Relaxed structures: ScPt6Al

In ScPt6Al, one Pt atom in 24 (next to 4 Al and 8 Pt) was replaced by Ga or Ag. All runs used one cell of 32 atoms, in which the atoms and the lattice relaxed.

ScPt6Al (P4/mmm), relaxed in PBEsol (our DFT code):
{"group": "P4/mmm", "cell": {"a": 3.923, "c": 7.795}, "sites": [["Al", "1b", 0, 0, 0.5], ["Pt", "1c", 0.5, 0.5, 0], ["Pt", "1d", 0.5, 0.5, 0.5], ["Pt", "4i", 0, 0.5, 0.2559], ["Sc", "1a", 0, 0, 0]]}

ScPt6Al (P4/mmm), relaxed in SOGGA (VASP):
{"group": "P4/mmm", "cell": {"a": 3.909, "c": 7.767}, "sites": [["Al", "1b", 0, 0, 0.5], ["Pt", "1c", 0.5, 0.5, 0], ["Pt", "1d", 0.5, 0.5, 0.5], ["Pt", "4i", 0, 0.5, 0.2559], ["Sc", "1a", 0, 0, 0]]}

ScPt6Al (P4/mmm), relaxed in HSE06 (our DFT code):
{"group": "P4/mmm", "cell": {"a": 3.935, "c": 7.823}, "sites": [["Al", "1b", 0, 0, 0.5], ["Pt", "1c", 0.5, 0.5, 0], ["Pt", "1d", 0.5, 0.5, 0.5], ["Pt", "4i", 0, 0.5, 0.2571], ["Sc", "1a", 0, 0, 0]]}

Ga substituting for Pt (next to 4 Al and 8 Pt) in ScPt6Al (P4/mmm), 1 in 24, relaxed in r2SCAN (our DFT code):
{"group": "I4/mmm", "cell": {"a": 7.933, "c": 15.482}, "sites": [["Al", "8h", 0.2397, 0.2397, 0], ["Ga", "2b", 0, 0, 0.5], ["Pt", "2a", 0, 0, 0], ["Pt", "4c", 0, 0.5, 0], ["Pt", "4d", 0, 0.5, 0.25], ["Pt", "4e", 0, 0, 0.252], ["Pt", "16n", 0, 0.2467, 0.3832], ["Pt", "16n", 0, 0.2509, 0.1223], ["Sc", "8f", 0.25, 0.25, 0.25]]}

Ga substituting for Pt (next to 4 Al and 8 Pt) in ScPt6Al (P4/mmm), 1 in 24, relaxed in PBEsol (our DFT code):
{"group": "I4/mmm", "cell": {"a": 7.887, "c": 15.423}, "sites": [["Al", "8h", 0.24, 0.24, 0], ["Ga", "2b", 0, 0, 0.5], ["Pt", "2a", 0, 0, 0], ["Pt", "4c", 0, 0.5, 0], ["Pt", "4d", 0, 0.5, 0.25], ["Pt", "4e", 0, 0, 0.252], ["Pt", "16n", 0, 0.2472, 0.3823], ["Pt", "16n", 0, 0.2508, 0.1228], ["Sc", "8f", 0.25, 0.25, 0.25]]}

Ga substituting for Pt (next to 4 Al and 8 Pt) in ScPt6Al (P4/mmm), 1 in 24, relaxed in SOGGA (VASP):
{"group": "I4/mmm", "cell": {"a": 7.856, "c": 15.381}, "sites": [["Al", "8h", 0.2406, 0.2406, 0], ["Ga", "2b", 0, 0, 0.5], ["Pt", "2a", 0, 0, 0], ["Pt", "4c", 0, 0.5, 0], ["Pt", "4d", 0, 0.5, 0.25], ["Pt", "4e", 0, 0, 0.2519], ["Pt", "16n", 0, 0.2475, 0.3821], ["Pt", "16n", 0, 0.2507, 0.1227], ["Sc", "8f", 0.25, 0.25, 0.25]]}

Ga substituting for Pt (next to 4 Al and 8 Pt) in ScPt6Al (P4/mmm), 1 in 24, relaxed in HSE06 (our DFT code):
{"group": "I4/mmm", "cell": {"a": 7.919, "c": 15.454}, "sites": [["Al", "8h", 0.2392, 0.2392, 0], ["Ga", "2b", 0, 0, 0.5], ["Pt", "2a", 0, 0, 0], ["Pt", "4c", 0, 0.5, 0], ["Pt", "4d", 0, 0.5, 0.25], ["Pt", "4e", 0, 0, 0.2514], ["Pt", "16n", 0, 0.2464, 0.3831], ["Pt", "16n", 0, 0.2513, 0.1217], ["Sc", "8f", 0.25, 0.25, 0.25]]}

Ag substituting for Pt (next to 4 Al and 8 Pt) in ScPt6Al (P4/mmm), 1 in 24, relaxed in r2SCAN (our DFT code):
{"group": "I4/mmm", "cell": {"a": 7.911, "c": 15.644}, "sites": [["Ag", "2b", 0, 0, 0.5], ["Al", "8h", 0.2444, 0.2444, 0], ["Pt", "2a", 0, 0, 0], ["Pt", "4c", 0, 0.5, 0], ["Pt", "4d", 0, 0.5, 0.25], ["Pt", "4e", 0, 0, 0.2508], ["Pt", "16n", 0, 0.2502, 0.1219], ["Pt", "16n", 0, 0.2504, 0.3786], ["Sc", "8f", 0.25, 0.25, 0.25]]}

Ag substituting for Pt (next to 4 Al and 8 Pt) in ScPt6Al (P4/mmm), 1 in 24, relaxed in PBEsol (our DFT code):
{"group": "I4/mmm", "cell": {"a": 7.867, "c": 15.561}, "sites": [["Ag", "2b", 0, 0, 0.5], ["Al", "8h", 0.2453, 0.2453, 0], ["Pt", "2a", 0, 0, 0], ["Pt", "4c", 0, 0.5, 0], ["Pt", "4d", 0, 0.5, 0.25], ["Pt", "4e", 0, 0, 0.2508], ["Pt", "16n", 0, 0.2501, 0.1223], ["Pt", "16n", 0, 0.2504, 0.3781], ["Sc", "8f", 0.25, 0.25, 0.25]]}

Ag substituting for Pt (next to 4 Al and 8 Pt) in ScPt6Al (P4/mmm), 1 in 24, relaxed in SOGGA (VASP):
{"group": "I4/mmm", "cell": {"a": 7.836, "c": 15.513}, "sites": [["Ag", "2b", 0, 0, 0.5], ["Al", "8h", 0.2455, 0.2455, 0], ["Pt", "2a", 0, 0, 0], ["Pt", "4c", 0, 0.5, 0], ["Pt", "4d", 0, 0.5, 0.25], ["Pt", "4e", 0, 0, 0.2508], ["Pt", "16n", 0, 0.2501, 0.1223], ["Pt", "16n", 0, 0.2505, 0.3781], ["Sc", "8f", 0.25, 0.25, 0.25]]}

Ag substituting for Pt (next to 4 Al and 8 Pt) in ScPt6Al (P4/mmm), 1 in 24, relaxed in HSE06 (our DFT code):
{"group": "I4/mmm", "cell": {"a": 7.893, "c": 15.628}, "sites": [["Ag", "2b", 0, 0, 0.5], ["Al", "8h", 0.2443, 0.2443, 0], ["Pt", "2a", 0, 0, 0], ["Pt", "4c", 0, 0.5, 0], ["Pt", "4d", 0, 0.5, 0.25], ["Pt", "4e", 0, 0, 0.2504], ["Pt", "16n", 0, 0.2504, 0.1215], ["Pt", "16n", 0, 0.2504, 0.3784], ["Sc", "8f", 0.25, 0.25, 0.25]]}
